Relaxed structures: Cd4SSe3

One point defect at a time was put into Cd4SSe3: Se-on-Cd antisite (site 5 of 8); S interstitial; Cd interstitial. The perfect cell has 32 atoms. Its lattice was held, and the atoms relaxed.

Cd4SSe3 (Pm), relaxed in r2SCAN:
{"group": "Pm", "cell": {"a": 7.437, "b": 4.296, "c": 14.002, "beta": 90.0}, "sites": [["Cd", "1a", 0.3258, 0, 0.2426], ["Cd", "1a", 0.3323, 0, 0.753], ["Cd", "1a", 0.6658, 0, 0.5007], ["Cd", "1a", 0.6757, 0, 0.9954], ["Cd", "1b", 0.1575, 0.5, 0.0043], ["Cd", "1b", 0.1675, 0.5, 0.4994], ["Cd", "1b", 0.8346, 0.5, 0.7573], ["Cd", "1b", 0.8408, 0.5, 0.2469], ["S", "1b", 0.1658, 0.5, 0.1872], ["S", "1b", 0.8347, 0.5, 0.94], ["Se", "1a", 0.3318, 0, 0.9422], ["Se", "1a", 0.3331, 0, 0.4333], ["Se", "1a", 0.6676, 0, 0.1849], ["Se", "1a", 0.6679, 0, 0.691], ["Se", "1b", 0.1658, 0.5, 0.6888], ["Se", "1b", 0.8332, 0.5, 0.4364]]}

Cd4SSe3 (Pm), relaxed in r2SCAN+D3(BJ):
{"group": "Pm", "cell": {"a": 7.399, "b": 4.273, "c": 13.926, "beta": 90.01}, "sites": [["Cd", "1a", 0.1573, 0, 0.0045], ["Cd", "1a", 0.1677, 0, 0.4993], ["Cd", "1a", 0.8348, 0, 0.7573], ["Cd", "1a", 0.8407, 0, 0.2471], ["Cd", "1b", 0.326, 0.5, 0.2424], ["Cd", "1b", 0.3322, 0.5, 0.7532], ["Cd", "1b", 0.6656, 0.5, 0.5009], ["Cd", "1b", 0.6759, 0.5, 0.9952], ["S", "1a", 0.1658, 0, 0.1873], ["S", "1a", 0.8348, 0, 0.94], ["Se", "1a", 0.1658, 0, 0.6886], ["Se", "1a", 0.8332, 0, 0.4365], ["Se", "1b", 0.3318, 0.5, 0.9424], ["Se", "1b", 0.3333, 0.5, 0.433], ["Se", "1b", 0.6676, 0.5, 0.1847], ["Se", "1b", 0.6677, 0.5, 0.6911]]}

A neutral Se-on-Cd antisite (site 5 of 8) in Cd4SSe3 (Pm), 32-atom cell, relaxed in r2SCAN:
32
Lattice="7.4369 4.296 -0.0003 -7.4369 4.296 0.0003 -0.0005 -4.296 14.002" pbc="T T T"
S 1.143 2.255 2.558
Se -2.628 4.296 2.596
Se 4.943 4.296 2.59
S 1.143 6.337 2.558
Se -5.172 4.296 2.723
Cd 2.453 4.296 3.543
Cd -1.255 2.115 3.586
Cd -1.255 6.477 3.586
Se 2.632 0 6.112
Se 6.282 2.123 6.186
Se -1.155 2.173 6.186
Se 2.495 4.296 6.158
Cd -2.428 0 6.982
Cd 1.368 2.034 7.032
Cd -6.069 2.262 7.032
Cd -2.459 4.296 7.152
Se 1.232 -2.141 9.68
Se -2.451 0 9.658
Se 1.232 2.141 9.68
Se 5.027 0 9.792
Cd -4.948 0 10.485
Cd 2.501 0 10.507
Cd -1.215 -2.113 10.638
Cd -1.215 2.113 10.638
Se -5.02 0 13.12
S -1.265 -2.126 13.196
Se 2.487 0 13.169
S -1.265 2.126 13.196
Cd -2.495 0 13.916
Cd 5.025 0 13.916
Cd 1.161 -2.126 13.98
Cd 1.161 2.126 13.98

A neutral Se-on-Cd antisite (site 5 of 8) in Cd4SSe3 (Pm), 32-atom cell, relaxed in PBEsol:
32
Lattice="7.3729 4.2573 -0.0008 -7.3729 4.2573 0.0008 -0.0015 -4.2573 13.8844" pbc="T T T"
S 1.133 2.224 2.533
S 1.133 6.29 2.533
Se -2.573 4.257 2.575
Se 4.896 4.257 2.57
Se -5.119 4.257 2.703
Cd 2.421 4.257 3.51
Cd -1.24 2.096 3.562
Cd -1.24 6.418 3.562
Se 2.607 0 6.004
Se 6.229 2.1 6.144
Se -1.144 2.157 6.144
Se 2.462 4.257 6.107
Cd -2.413 0 6.914
Cd 1.361 2.005 6.975
Cd -6.012 2.252 6.975
Cd -2.456 4.257 7.091
Se 1.224 -2.123 9.598
Se -2.436 0 9.57
Se 1.224 2.123 9.598
Se 4.977 0 9.705
Cd -4.904 0 10.421
Cd 2.475 0 10.428
Cd -1.207 -2.092 10.543
Cd -1.207 2.092 10.543
Se -4.973 0 13.035
S -1.258 -2.11 13.077
Se 2.466 0 13.064
S -1.258 2.11 13.077
Cd -2.46 0 13.806
Cd 4.984 0 13.804
Cd 1.14 -2.103 13.864
Cd 1.14 2.103 13.864

A neutral Se-on-Cd antisite (site 5 of 8) in Cd4SSe3 (Pm), 32-atom cell, relaxed in r2SCAN+D3(BJ):
32
Lattice="7.399 4.2727 -0.0007 -7.399 4.2727 0.0007 -0.0013 -4.2727 13.9258" pbc="T T T"
S 1.117 2.262 2.548
S 1.117 6.283 2.548
Se -2.656 4.273 2.593
Se 4.914 4.273 2.573
Se -5.191 4.273 2.71
Cd 2.439 4.273 3.53
Cd -1.267 2.114 3.568
Cd -1.267 6.431 3.568
Se 2.659 0 6.042
Se 2.49 4.273 6.131
Se 6.266 2.11 6.155
Se -1.133 2.163 6.156
Cd -2.404 0 6.939
Cd 1.381 2.008 6.979
Cd -6.018 2.265 6.98
Cd -2.425 4.273 7.133
Se 1.229 -2.124 9.615
Se -2.438 0 9.602
Se 1.229 2.124 9.615
Se 5.012 0 9.755
Cd -4.925 0 10.417
Cd 2.494 0 10.453
Cd -1.201 -2.092 10.585
Cd -1.201 2.092 10.585
Se -5.006 0 13.042
S -1.263 -2.108 13.13
Se 2.477 0 13.1
S -1.263 2.108 13.13
Cd -2.498 0 13.85
Cd 5.005 0 13.836
Cd 1.152 -2.111 13.908
Cd 1.152 2.111 13.908

A neutral S interstitial in Cd4SSe3 (Pm), 32-atom cell, relaxed in r2SCAN:
33
Lattice="7.4369 4.296 -0.0003 -7.4369 4.296 0.0003 -0.0005 -4.296 14.002" pbc="T T T"
Cd 1.166 2.15 0.049
Cd -2.38 4.339 0.001
Cd 5.012 4.377 0.026
S 1.089 6.757 2.468
S 1.257 2.23 2.576
Se -2.424 4.386 2.648
Se 4.887 4.474 2.656
Cd 2.265 4.58 3.055
Cd -4.977 4.419 3.411
Cd -1.105 2.248 3.53
Cd -1.252 6.606 3.513
S 1.305 4.515 5.434
Se 3.112 3.265 5.887
Se -4.787 3.946 6.045
Se -1.057 2.076 6.191
Se 6.148 2.202 6.163
Cd -2.327 4.246 6.994
Cd 1.396 1.697 7.15
Cd -6.254 2.084 7.087
Cd -2.394 0.121 7.196
Se 1.278 -2.19 9.688
Se 4.976 0.009 9.667
Se 1.228 2.083 9.737
Se -2.414 -0.004 9.798
Cd -4.927 -0.063 10.539
Cd -1.192 -2.192 10.642
Cd 2.518 -0.039 10.631
Cd -1.25 2.194 10.663
S -1.232 -2.105 13.182
Se -4.912 0.065 13.166
S -1.295 2.229 13.193
Se 2.448 0.058 13.26
Cd 1.128 2.27 13.948

A neutral S interstitial in Cd4SSe3 (Pm), 32-atom cell, relaxed in PBEsol:
33
Lattice="7.3729 4.2573 -0.0008 -7.3729 4.2573 0.0008 -0.0015 -4.2573 13.8844" pbc="T T T"
Cd 4.969 4.336 0.035
Cd 1.152 2.134 0.054
S 1.074 6.707 2.445
S 1.246 2.222 2.56
Se -2.408 4.335 2.623
Se 4.835 4.433 2.645
Cd 2.233 4.554 3.043
Cd -4.938 4.391 3.379
Cd -1.094 2.222 3.508
Cd -1.246 6.537 3.466
S 1.264 4.447 5.391
Se 3.131 3.233 5.811
Se -4.752 3.909 5.986
Se -1.008 2.066 6.145
Se 6.067 2.166 6.092
Cd -2.316 4.185 6.938
Cd -6.215 2.059 7.01
Cd -2.354 0.138 7.141
Cd 1.433 1.702 7.105
Se 1.26 -2.162 9.593
Se 4.927 0.006 9.584
Se -2.393 -0.008 9.719
Se 1.215 2.071 9.664
Cd -4.889 -0.049 10.448
Cd 2.49 -0.037 10.545
Cd -1.181 -2.18 10.556
Cd -1.247 2.173 10.581
S -1.223 -2.092 13.073
Se -4.871 0.07 13.055
S -1.288 2.207 13.088
Se 2.427 0.057 13.153
Cd 1.117 2.251 13.828
Cd -2.36 0.036 13.882

A neutral S interstitial in Cd4SSe3 (Pm), 32-atom cell, relaxed in r2SCAN+D3(BJ):
33
Lattice="7.399 4.2727 -0.0007 -7.399 4.2727 0.0007 -0.0013 -4.2727 13.9258" pbc="T T T"
Cd 1.161 2.134 0.047
Cd -2.358 4.315 0.008
Cd 4.99 4.357 0.034
S 1.077 6.744 2.453
S 1.261 2.228 2.562
Se -2.4 4.375 2.64
Se 4.861 4.471 2.651
Cd 2.249 4.577 3.028
Cd -4.942 4.407 3.395
Cd -1.086 2.25 3.522
Cd -1.247 6.59 3.504
S 1.264 4.474 5.392
Se 3.078 3.231 5.829
Se -4.741 3.888 6.005
Se 6.115 2.209 6.139
Se -1.046 2.052 6.165
Cd -2.296 4.225 6.948
Cd 1.399 1.646 7.108
Cd -6.219 2.049 7.055
Cd -2.426 0.133 7.153
Se 1.276 -2.185 9.64
Se 4.943 0.011 9.606
Se -2.405 -0.007 9.742
Se 1.216 2.064 9.678
Cd -4.903 -0.076 10.485
Cd -1.185 -2.185 10.58
Cd 2.503 -0.042 10.582
Cd -1.251 2.185 10.6
S -1.224 -2.093 13.109
Se -4.878 0.065 13.098
S -1.293 2.221 13.119
Se 2.436 0.06 13.197
Cd 1.118 2.263 13.867

A neutral Cd interstitial in Cd4SSe3 (Pm), 32-atom cell, spin-polarized, relaxed in r2SCAN:
33
Lattice="7.4369 4.296 -0.0003 -7.4369 4.296 0.0003 -0.0005 -4.296 14.002" pbc="T T T"
Cd 1.18 2.148 0.045
Se -2.412 4.304 2.525
Se 5.024 4.288 2.524
S 1.192 6.444 2.468
S 1.29 2.148 2.609
Cd -5.007 4.277 3.327
Cd 2.43 4.315 3.327
Cd -1.094 2.148 3.431
Cd -1.161 6.444 3.379
Cd -3.723 2.148 4.815
Se 6.196 2.148 6.047
Se 2.385 0.117 6.144
Se 2.385 4.179 6.144
Se -1.163 2.148 6.193
Cd -2.509 -0.041 6.998
Cd -6.212 2.148 6.986
Cd -2.509 4.337 6.998
Cd 1.222 2.148 7.342
Se 1.222 -2.148 9.627
Se -2.487 -0.027 9.646
Se 4.95 0.027 9.646
Se 1.226 2.148 9.92
Cd -1.226 -2.148 10.605
Cd 2.49 -0.058 10.585
Cd -4.947 0.058 10.585
Cd -1.32 2.148 10.556
S -1.209 -2.148 13.142
S -1.272 2.148 13.086
Se -4.949 0.013 13.214
Se 2.488 -0.013 13.214
Cd -2.382 0.003 13.897
Cd 5.054 -0.003 13.897
Cd 1.127 2.148 13.925

A neutral Cd interstitial in Cd4SSe3 (Pm), 32-atom cell, spin-polarized, relaxed in PBEsol:
33
Lattice="7.3729 4.2573 -0.0008 -7.3729 4.2573 0.0008 -0.0015 -4.2573 13.8844" pbc="T T T"
Cd 1.16 2.129 0.014
Se -2.41 4.259 2.524
Se 4.963 4.255 2.523
S 1.196 6.386 2.48
S 1.264 2.129 2.559
Cd -4.98 4.259 3.295
Cd 2.393 4.255 3.295
Cd -1.081 2.129 3.402
Cd -1.152 6.386 3.365
Cd -3.683 2.129 4.792
Se 6.144 2.129 6.004
Se 2.368 0.116 6.061
Se -1.132 2.129 6.122
Se 2.368 4.141 6.061
Cd -2.485 -0.028 6.928
Cd -6.15 2.129 6.92
Cd -2.485 4.285 6.928
Cd 1.226 2.129 7.294
Se 1.21 -2.129 9.537
Se -2.465 -0.019 9.555
Se 4.908 0.019 9.554
Se 1.216 2.129 9.849
Cd -1.223 -2.129 10.506
Cd 2.474 -0.062 10.496
Cd -4.899 0.062 10.496
Cd -1.311 2.129 10.486
S -1.211 -2.129 13.024
S -1.258 2.129 12.999
Se -4.906 0.008 13.106
Se 2.467 -0.008 13.105
Cd -2.364 0 13.792
Cd 5.009 0 13.791
Cd 1.12 2.129 13.83

A neutral Cd interstitial in Cd4SSe3 (Pm), 32-atom cell, spin-polarized, relaxed in r2SCAN+D3(BJ):
33
Lattice="7.399 4.2727 -0.0007 -7.399 4.2727 0.0007 -0.0013 -4.2727 13.9258" pbc="T T T"
Cd 1.171 2.136 0.047
S 1.19 6.409 2.446
Se -2.396 4.275 2.516
Se 5.003 4.27 2.516
S 1.29 2.136 2.595
Cd -4.98 4.252 3.308
Cd 2.419 4.294 3.307
Cd -1.075 2.136 3.428
Cd -1.151 6.409 3.359
Cd -3.703 2.136 4.797
Se 6.164 2.136 6.009
Se 2.36 0.131 6.105
Se 2.36 4.142 6.105
Se -1.147 2.136 6.168
Cd -2.507 -0.04 6.945
Cd -6.174 2.136 6.933
Cd -2.507 4.312 6.945
Cd 1.216 2.136 7.34
Se 1.215 -2.136 9.562
Se -2.478 -0.03 9.581
Se 4.921 0.03 9.581
Se 1.217 2.136 9.901
Cd -1.219 -2.136 10.542
Cd 2.481 -0.068 10.531
Cd -4.918 0.068 10.532
Cd -1.329 2.136 10.491
S -1.273 2.136 13.012
S -1.202 -2.136 13.066
Se -4.921 0.014 13.148
Se 2.478 -0.014 13.147
Cd -2.368 0 13.826
Cd 5.031 0 13.825
Cd 1.116 2.136 13.836
